Relaxed structures: Hg2MnZnS2Se2

Biaxial strain was applied to Hg2MnZnS2Se2 in the (001) plane. Positive strain is tensile. Indices refer to the conventional cell of the ordered crystal (P1). The atoms and the rest of the lattice relaxed, so that the only stress is the imposed one.

Hg2MnZnS2Se2 (P1), spin-polarized, relaxed in PBEsol (our DFT code):
16
Lattice="0.0017 -7.0523 -0.0003 2.03 -3.4333 6.6734 -8.1008 0 0" pbc="T T T"
Zn -4.052 -4.625 0.088
Zn -0.001 -4.625 0.088
Se -6.069 -8.038 2.498
Se -2.019 -8.038 2.498
S -4.052 -4.714 2.46
S -0.002 -4.714 2.46
Mn -6.077 -5.684 3.266
Mn -2.026 -5.684 3.266
Hg -4.045 -2.357 3.442
Hg 0.006 -2.357 3.442
S -6.069 -5.986 5.64
S -2.018 -5.986 5.64
Se -4.047 -9.226 6.042
Se 0.004 -9.226 6.042
Hg -4.04 -4.791 6.592
Hg 0.01 -4.791 6.592

Hg2MnZnS2Se2 (P1), -1.5% biaxial strain in the (001) plane, spin-polarized, relaxed in r2SCAN (our DFT code):
16
Lattice="0.0013 -7.0321 -0.0021 2.0266 -3.4215 6.8303 -8.0934 -0.0004 0.0016" pbc="T T T"
Zn -4.047 -4.601 0.083
Zn 0 -4.601 0.082
Se -6.067 -8.054 2.535
Se -2.02 -8.054 2.534
S -4.047 -4.66 2.462
S 0 -4.66 2.461
Mn -6.07 -5.672 3.335
Mn -2.023 -5.671 3.334
Hg -4.044 -2.337 3.588
Hg 0.003 -2.337 3.587
S -6.066 -5.964 5.766
S -2.019 -5.964 5.766
Se -4.044 -9.203 6.182
Se 0.003 -9.203 6.181
Hg -4.04 -4.795 6.786
Hg 0.006 -4.794 6.785

Hg2MnZnS2Se2 (P1), -1.5% biaxial strain in the (001) plane, spin-polarized, relaxed in PBEsol (VASP):
16
Lattice="0.002 -6.9549 0.0032 2.0038 -3.3893 6.7695 -7.9933 0.0004 -0.0006" pbc="T T T"
Zn -3.999 -4.555 0.093
Zn -0.002 -4.555 0.094
Se -5.986 -7.917 2.524
Se -1.99 -7.918 2.524
S -3.999 -4.64 2.463
S -0.002 -4.641 2.463
Mn -5.996 -5.583 3.32
Mn -2 -5.583 3.32
Hg -3.989 -2.321 3.537
Hg 0.008 -2.321 3.537
S -5.987 -5.914 5.684
S -1.991 -5.914 5.684
Se -3.993 -9.118 6.127
Se 0.004 -9.118 6.127
Hg -3.986 -4.76 6.725
Hg 0.011 -4.76 6.726

Hg2MnZnS2Se2 (P1), +1.5% biaxial strain in the (001) plane, spin-polarized, relaxed in r2SCAN (our DFT code):
16
Lattice="0.0014 -7.2463 -0.0056 2.0882 -3.5227 6.6612 -8.3399 -0.0004 0.0019" pbc="T T T"
Zn -4.17 -4.749 0.071
Zn 0 -4.749 0.07
Se -6.251 -8.311 2.503
Se -2.081 -8.311 2.502
S -4.17 -4.83 2.458
S 0 -4.829 2.458
Mn -6.254 -5.878 3.243
Mn -2.084 -5.878 3.242
Hg -4.167 -2.422 3.41
Hg 0.003 -2.422 3.409
S -6.251 -6.13 5.687
S -2.081 -6.13 5.686
Se -4.167 -9.45 6.038
Se 0.003 -9.45 6.037
Hg -4.164 -4.882 6.553
Hg 0.006 -4.882 6.552

Hg2MnZnS2Se2 (P1), +1.5% biaxial strain in the (001) plane, spin-polarized, relaxed in PBEsol (our DFT code):
16
Lattice="0.0018 -7.1582 -0.0023 2.0601 -3.483 6.5867 -8.2223 0 0.0004" pbc="T T T"
Zn -4.112 -4.695 0.078
Zn -0.001 -4.695 0.078
Se -6.161 -8.168 2.483
Se -2.05 -8.168 2.482
S -4.113 -4.788 2.454
S -0.002 -4.788 2.454
Mn -6.167 -5.785 3.206
Mn -2.056 -5.785 3.206
Hg -4.106 -2.394 3.366
Hg 0.005 -2.394 3.365
S -6.16 -6.066 5.59
S -2.049 -6.066 5.59
Se -4.107 -9.353 5.978
Se 0.004 -9.353 5.978
Hg -4.102 -4.845 6.479
Hg 0.009 -4.845 6.479

Hg2MnZnS2Se2 (P1), +3% biaxial strain in the (001) plane, spin-polarized, relaxed in r2SCAN (our DFT code):
16
Lattice="0.0014 -7.3534 -0.011 2.1189 -3.57 6.5744 -8.4631 -0.0005 0.0022" pbc="T T T"
Zn -4.231 -4.815 0.054
Zn 0 -4.814 0.053
S -4.231 -4.901 2.444
S 0 -4.9 2.443
Se -6.344 -8.441 2.487
Se -2.113 -8.44 2.486
Mn -6.346 -5.972 3.175
Mn -2.115 -5.972 3.174
Hg -4.229 -2.461 3.34
Hg 0.002 -2.461 3.339
S -6.344 -6.208 5.625
S -2.112 -6.208 5.624
Se -4.228 -9.577 5.974
Se 0.003 -9.577 5.973
Hg 0.005 -4.945 6.449
Hg -4.226 -4.946 6.451

Hg2MnZnS2Se2 (P1), +3% biaxial strain in the (001) plane, spin-polarized, relaxed in PBEsol (our DFT code):
16
Lattice="0.0018 -7.264 -0.0064 2.0902 -3.5307 6.4969 -8.3438 0 0.0009" pbc="T T T"
Zn -4.172 -4.759 0.06
Zn 0 -4.759 0.06
S -4.173 -4.854 2.439
S -0.001 -4.854 2.439
Se -6.252 -8.3 2.467
Se -2.081 -8.3 2.466
Mn -6.258 -5.879 3.13
Mn -2.086 -5.879 3.13
Hg -4.168 -2.431 3.302
Hg 0.004 -2.431 3.301
S -6.252 -6.143 5.524
S -2.08 -6.143 5.524
Se -4.168 -9.482 5.92
Se 0.004 -9.482 5.919
Hg -4.163 -4.912 6.372
Hg 0.009 -4.912 6.372

Hg2MnZnS2Se2 (P1), +3% biaxial strain in the (001) plane, other dimensions held, spin-polarized, relaxed in r2SCAN (our DFT code):
16
Lattice="0.0014 -7.3534 -0.0045 2.1192 -3.5759 6.7451 -8.4631 -0.0005 0.0018" pbc="T T T"
Zn -4.231 -4.819 0.073
Zn 0 -4.818 0.072
Se -6.344 -8.445 2.535
Se -2.113 -8.445 2.535
S -4.231 -4.906 2.491
S 0.001 -4.906 2.49
Mn -6.346 -5.978 3.292
Mn -2.114 -5.978 3.291
Hg -4.23 -2.455 3.44
Hg 0.002 -2.455 3.439
S -6.343 -6.215 5.772
S -2.111 -6.214 5.771
Se -4.228 -9.585 6.103
Se 0.004 -9.585 6.102
Hg -4.225 -4.942 6.64
Hg 0.006 -4.942 6.639

Hg2MnZnS2Se2 (P1), +3% biaxial strain in the (001) plane, other dimensions held, spin-polarized, relaxed in PBEsol (our DFT code):
16
Lattice="0.0018 -7.264 -0.0002 2.0909 -3.5364 6.6733 -8.3438 0 0" pbc="T T T"
Zn -4.172 -4.766 0.081
Zn 0 -4.766 0.081
Se -6.253 -8.305 2.514
Se -2.081 -8.305 2.514
S -4.172 -4.865 2.488
S 0 -4.865 2.488
Mn -6.257 -5.889 3.26
Mn -2.085 -5.889 3.26
Hg -4.168 -2.427 3.398
Hg 0.004 -2.427 3.398
S -6.252 -6.148 5.681
S -2.08 -6.148 5.681
Se -4.167 -9.485 6.042
Se 0.005 -9.485 6.042
Hg -4.163 -4.9 6.564
Hg 0.009 -4.9 6.564
